Pd3AuZnCd (I4/mmm)

This crystal was derived from Pd3AuZn2 (P4/mmm) by replacing 50% of the Zn by Cd in an ordered pattern.

How was it computed?
Structure relaxed by r2SCAN in our DFT code. Relaxed separately: the hybrid HSE06 (our DFT code) and PBEsol (our DFT code).

Computing times, on virtual CPUs of a shared AMD EPYC server
Method | k-points | One run
r2SCAN (our DFT code) | 8×8×8 | 1.8 min on 1 CPU
r2SCAN (VASP) | 8×8×8 | not given
PBEsol (our DFT code) | 8×8×8 | 66 s on 1 CPU
MS-PBEl (VASP) | 8×8×8 | not given
r2SCAN+D3(BJ) (our DFT code) | 8×8×8 | 68 s on 1 CPU
HSE06 (our DFT code) | 8×8×8 | 51 s on 16 CPUs
HISS (our DFT code) | 8×8×8 | 66 s on 16 CPUs
One run is the wall time to compute the 12-atom cell from scratch, at fixed geometry with those k-points, plus any analysis of its bands, orbitals and charges, which differs between methods.

HSE06 tends to make a metal's bands too wide and its moments too large, so a GGA is often nearer to measurement. The density of states is a broadened average over interpolated bands, and can be 20% or more from the value at the Fermi level itself. The k-mesh alone can make changes of about 3% in the density of states, so its trend here is hardly resolved.

Where are the atoms?
The crystal is tetragonal (I4/mmm). Its primitive cell in POSCAR format:
Pd3AuZnCd
1.0
-2.9896 2.9896 0
-2.9896 -2.9896 0
2.9896 0 10.5566
Cd Zn Pd Au
2 2 6 2
Direct
0.0818 0.5818 0.1637
0.4182 0.9182 0.8363
0.5837 0.0837 0.1674
0.9163 0.4163 0.8326
0 0 0
0.5 0.5 0
0.1615 0.1615 0.323
0.6615 0.6615 0.323
0.3385 0.3385 0.677
0.8385 0.8385 0.677
0.25 0.75 0.5
0.75 0.25 0.5

What is known of its stability?
At 0 K, r2SCAN finds no imaginary vibration at the zone centre. Its r2SCAN energy of mixing from Pd3AuZn2 and Pd3AuCd2 in the P4/mmm structure is +35 meV/atom.

What does the calculation predict?
Property | r2SCAN | HSE06 | PBEsol
Formation energy (eV/atom) | −0.385 | −0.489 | −0.355
Volume per atom (Å³) | 15.72 | 15.89 | 15.35
Bulk modulus (GPa) | n/a | n/a | 161
Density of states within 0.4 eV of E_F (states/eV per atom) | 0.24 | 0.20 | 0.27
Shear modulus (GPa) | n/a | n/a | 44
Debye temperature from elasticity (K) | n/a | n/a | 253

It has no band gap in r2SCAN. It has none in HSE06 or HISS either.